Relaxed structures: Ge3Si3N8

In Ge3Si3N8, one Si atom in 6 was replaced by Al or Ga. All runs used one cell of 28 atoms, in which the atoms and the lattice relaxed.

Ga substituting for Si in Ge3Si3N8 (R3), 1 in 6, spin-polarized, relaxed in PBE (VASP):
28
Lattice="4.7294 -2.738 3.8801 -4.7871 -2.7798 3.9212 -0.0072 -5.4736 -3.8696" pbc="T T T"
N 0.024 -5.448 -3.504
N -0.041 -5.458 -0.579
Ge -0.615 -3.708 -0.518
Ge -1.261 -6.823 -0.402
Ge 1.744 -5.863 -0.449
Si 3.002 -8.563 0.516
Si -4.187 -6.552 0.531
N 0.278 -2.795 0.804
N 2.06 -7.105 0.94
N -2.494 -6.498 0.966
Ge -0.656 -9.243 1.518
Ge -2.952 -3.114 1.462
N 4.452 -5.671 1.721
N -2.49 -9.322 1.828
N -2.065 -1.505 1.794
N -0.1 -5.66 2.294
Si 1.106 -6.92 2.447
Ga 0.581 -3.816 2.437
Si -1.833 -5.871 2.475
N 0.302 -8.427 2.902
N -2.671 -4.342 2.877
N 2.46 -3.772 2.896
N 2.284 -6.551 3.697
N -2.165 -7.018 3.766
N -0.328 -2.874 3.835
Si -3.614 -4.128 4.382
N -0.02 -5.49 5.208
Ge -1.235 -6.859 5.376
